Relaxed structures: MgZn6Te7

In MgZn6Te7, one Zn atom in 18 (site 5 of 6) was replaced by Al or Ga. All runs used one cell of 42 atoms, in which the atoms and the lattice relaxed.

MgZn6Te7 (R3m), relaxed in r2SCAN+D4:
{"group": "R3m", "cell": {"a": 4.334, "c": 74.626}, "sites": [["Mg", "3a", 0, 0, 0.9289], ["Te", "3a", 0, 0, 0.1071], ["Te", "3a", 0, 0, 0.2478], ["Te", "3a", 0, 0, 0.3935], ["Te", "3a", 0, 0, 0.5343], ["Te", "3a", 0, 0, 0.68], ["Te", "3a", 0, 0, 0.8207], ["Te", "3a", 0, 0, 0.9662], ["Zn", "3a", 0, 0, 0.0718], ["Zn", "3a", 0, 0, 0.2125], ["Zn", "3a", 0, 0, 0.3582], ["Zn", "3a", 0, 0, 0.4989], ["Zn", "3a", 0, 0, 0.6447], ["Zn", "3a", 0, 0, 0.7854]]}

Al substituting for Zn (site 5 of 6) in MgZn6Te7 (R3m), 1 in 18, relaxed in r2SCAN:
42
Lattice="0 7.5813 0.0006 -6.5867 3.7907 0.0003 0 -2.525 24.8742" pbc="T T T"
Te -2.199 1.262 1
Te 0 5.048 1.008
Te -4.388 5.053 1.001
Zn -4.394 2.525 1.786
Zn 0 2.513 1.784
Zn -2.193 6.316 1.787
Te -4.353 2.514 4.491
Te 0 2.547 4.49
Te -2.234 6.304 4.491
Al 0 -0.014 5.322
Zn -2.19 3.781 5.398
Zn -4.397 7.572 5.399
Te 0 0.01 8
Te -2.195 3.798 8.023
Te -4.391 7.589 8.023
Zn -2.215 1.28 8.871
Zn 0 5.039 8.869
Zn -4.372 5.071 8.872
Te -2.19 1.268 11.508
Te -4.397 5.058 11.508
Te 0 5.069 11.505
Zn -4.387 2.529 12.362
Zn 0 2.536 12.361
Zn -2.199 6.319 12.362
Te -4.39 2.532 15.005
Te 0 2.534 15.005
Te -2.196 6.323 15.006
Zn 0 0.003 15.851
Zn -2.195 3.793 15.852
Zn -4.391 7.584 15.853
Te 0 0.003 18.507
Te -2.196 3.795 18.507
Te -4.391 7.585 18.508
Mg -2.195 1.264 19.556
Mg -4.392 5.054 19.557
Mg 0 5.054 19.558
Te -2.194 1.265 22.363
Te -4.393 5.056 22.363
Te 0 5.053 22.366
Zn -4.39 2.525 23.211
Zn 0 2.524 23.217
Zn -2.197 6.315 23.212

Al substituting for Zn (site 5 of 6) in MgZn6Te7 (R3m), 1 in 18, relaxed in PBEsol (doubtful: it relaxed to a cell whose proportions differ from the given one's by over 8%):
42
Lattice="0 7.5195 0.0023 -6.5374 3.7597 0.0011 0 -2.499 24.7196" pbc="T T T"
Te -2.182 1.252 1
Te -4.355 5.011 1.001
Te 0 5.006 1.009
Zn -4.361 2.504 1.782
Zn 0 2.491 1.78
Zn -2.176 6.264 1.783
Te -4.312 2.491 4.46
Te 0 2.534 4.46
Te -2.225 6.25 4.461
Al 0 -0.016 5.297
Zn -2.172 3.751 5.371
Zn -4.365 7.511 5.372
Te 0 0.016 7.966
Te -2.179 3.771 7.977
Te -4.359 7.531 7.978
Zn -2.199 1.273 8.817
Zn -4.339 5.032 8.818
Zn 0 5.003 8.815
Te -2.173 1.261 11.435
Te -4.364 5.021 11.436
Te 0 5.031 11.432
Zn -4.355 2.511 12.278
Zn 0 2.518 12.277
Zn -2.183 6.27 12.279
Te -4.358 2.516 14.902
Te 0 2.517 14.901
Te -2.18 6.275 14.903
Zn 0 0.006 15.739
Zn -2.179 3.765 15.74
Zn -4.358 7.525 15.742
Te 0 0.007 18.372
Te -2.179 3.767 18.372
Te -4.358 7.527 18.374
Mg -2.178 1.256 19.444
Mg -4.359 5.016 19.445
Mg 0 5.015 19.446
Te -2.177 1.26 22.242
Te -4.36 5.02 22.243
Te 0 5.017 22.245
Zn -4.357 2.508 23.077
Zn 0 2.508 23.084
Zn -2.18 6.268 23.079

Al substituting for Zn (site 5 of 6) in MgZn6Te7 (R3m), 1 in 18, relaxed in r2SCAN+D4:
42
Lattice="0 7.5506 -0.0002 -6.5594 3.7753 -0.0001 0 -2.5176 24.7599" pbc="T T T"
Te -2.19 1.257 0.999
Te -4.37 5.032 0.999
Te 0 5.028 1.006
Zn -4.376 2.515 1.782
Zn 0 2.503 1.78
Zn -2.184 6.29 1.782
Te -4.332 2.502 4.472
Te 0 2.54 4.471
Te -2.228 6.277 4.472
Al 0 -0.014 5.29
Zn -2.18 3.767 5.373
Zn -4.379 7.542 5.373
Te 0 0.009 7.959
Te -2.186 3.781 7.987
Te -4.373 7.557 7.987
Zn -2.204 1.272 8.826
Zn -4.355 5.048 8.826
Zn 0 5.019 8.825
Te -2.18 1.26 11.453
Te -4.379 5.036 11.453
Te 0 5.047 11.451
Zn -4.369 2.517 12.3
Zn 0 2.524 12.299
Zn -2.191 6.292 12.3
Te -4.372 2.52 14.934
Te 0 2.522 14.933
Te -2.187 6.295 14.933
Zn 0 0.001 15.775
Zn -2.186 3.776 15.777
Zn -4.373 7.551 15.777
Te 0 0.001 18.421
Te -2.186 3.777 18.421
Te -4.373 7.552 18.421
Mg -2.185 1.256 19.469
Mg -4.374 5.032 19.469
Mg 0 5.032 19.471
Te -2.185 1.258 22.263
Te -4.375 5.033 22.263
Te 0 5.031 22.267
Zn -4.371 2.513 23.107
Zn 0 2.511 23.112
Zn -2.188 6.288 23.106

Ga substituting for Zn (site 5 of 6) in MgZn6Te7 (R3m), 1 in 18, relaxed in r2SCAN:
42
Lattice="0 7.5704 0.0001 -6.5566 3.7852 0.0001 0 -2.5231 25.0156" pbc="T T T"
Te -2.174 1.255 0.976
Te -4.382 5.04 0.976
Te 0 5.059 0.976
Zn -4.356 2.514 1.826
Zn 0 2.54 1.825
Zn -2.2 6.3 1.826
Te -4.275 2.468 4.483
Te 0 2.634 4.483
Te -2.281 6.253 4.483
Ga 0 -0.001 5.346
Zn -2.185 3.785 5.412
Zn -4.371 7.57 5.412
Te 0 0.001 8.116
Te -2.186 3.786 8.057
Te -4.371 7.571 8.057
Zn -2.198 1.27 8.941
Zn 0 5.033 8.941
Zn -4.358 5.055 8.941
Te -2.189 1.265 11.587
Te -4.368 5.05 11.587
Te 0 5.044 11.586
Zn -4.373 2.525 12.45
Zn 0 2.523 12.45
Zn -2.184 6.311 12.45
Te -4.373 2.524 15.097
Te 0 2.523 15.097
Te -2.183 6.309 15.097
Zn 0 0.001 15.957
Zn -2.187 3.785 15.951
Zn -4.37 7.57 15.951
Te 0 0.004 18.608
Te -2.188 3.785 18.603
Te -4.368 7.57 18.603
Mg -2.187 1.263 19.67
Mg -4.37 5.048 19.67
Mg 0 5.047 19.655
Te -2.186 1.261 22.475
Te -4.371 5.047 22.475
Te 0 5.046 22.458
Zn -4.376 2.52 23.339
Zn 0 2.529 23.339
Zn -2.18 6.305 23.339

Ga substituting for Zn (site 5 of 6) in MgZn6Te7 (R3m), 1 in 18, relaxed in PBEsol (doubtful: it relaxed to a cell whose proportions differ from the given one's by over 8%):
42
Lattice="0 7.5175 0.0005 -6.5113 3.7588 0.0002 0 -2.5044 24.8249" pbc="T T T"
Te -2.163 1.248 0.987
Te -4.348 5.007 0.987
Te 0 5.019 0.987
Zn -4.332 2.5 1.818
Zn 0 2.515 1.817
Zn -2.179 6.259 1.818
Te -4.259 2.459 4.465
Te 0 2.599 4.465
Te -2.252 6.218 4.465
Ga 0 -0.001 5.31
Zn -2.17 3.759 5.383
Zn -4.341 7.517 5.383
Te 0 0.002 8.036
Te -2.17 3.76 7.999
Te -4.341 7.519 7.999
Zn -2.184 1.262 8.861
Zn -4.327 5.021 8.861
Zn 0 4.998 8.86
Te -2.171 1.255 11.485
Te -4.341 5.014 11.486
Te 0 5.013 11.485
Zn -4.341 2.508 12.342
Zn 0 2.508 12.342
Zn -2.17 6.266 12.342
Te -4.342 2.507 14.967
Te 0 2.506 14.967
Te -2.169 6.265 14.967
Zn 0 0.002 15.815
Zn -2.171 3.759 15.812
Zn -4.34 7.518 15.812
Te 0 0.005 18.446
Te -2.173 3.759 18.443
Te -4.339 7.518 18.443
Mg -2.171 1.255 19.528
Mg -4.34 5.013 19.528
Mg 0 5.012 19.516
Te -2.17 1.253 22.327
Te -4.341 5.012 22.327
Te 0 5.012 22.313
Zn -4.345 2.504 23.174
Zn 0 2.51 23.174
Zn -2.167 6.263 23.175

Ga substituting for Zn (site 5 of 6) in MgZn6Te7 (R3m), 1 in 18, relaxed in r2SCAN+D4:
42
Lattice="0 7.5359 0 -6.5266 3.7679 0 0 -2.5119 24.9255" pbc="T T T"
Te -2.164 1.249 0.97
Te -4.363 5.017 0.97
Te 0 5.037 0.97
Zn -4.336 2.503 1.819
Zn 0 2.529 1.819
Zn -2.19 6.271 1.819
Te -4.254 2.456 4.462
Te 0 2.624 4.462
Te -2.273 6.224 4.462
Ga 0 0 5.333
Zn -2.175 3.767 5.389
Zn -4.351 7.535 5.389
Te -2.175 3.768 8.026
Te -4.351 7.536 8.026
Te 0 0.001 8.098
Zn -2.189 1.264 8.911
Zn -4.338 5.032 8.911
Zn 0 5.009 8.91
Te -2.18 1.259 11.547
Te -4.347 5.027 11.547
Te 0 5.02 11.546
Zn -4.353 2.514 12.405
Zn 0 2.51 12.405
Zn -2.173 6.282 12.405
Te -4.353 2.512 15.041
Te 0 2.51 15.041
Te -2.173 6.28 15.041
Zn 0 0.001 15.901
Zn -2.177 3.767 15.893
Zn -4.35 7.535 15.893
Te 0 0.005 18.541
Te -2.178 3.767 18.534
Te -4.348 7.535 18.534
Mg -2.177 1.257 19.602
Mg -4.35 5.025 19.602
Mg 0 5.023 19.585
Te -2.176 1.255 22.394
Te -4.351 5.023 22.394
Te 0 5.023 22.374
Zn -4.357 2.508 23.256
Zn 0 2.518 23.256
Zn -2.17 6.276 23.256
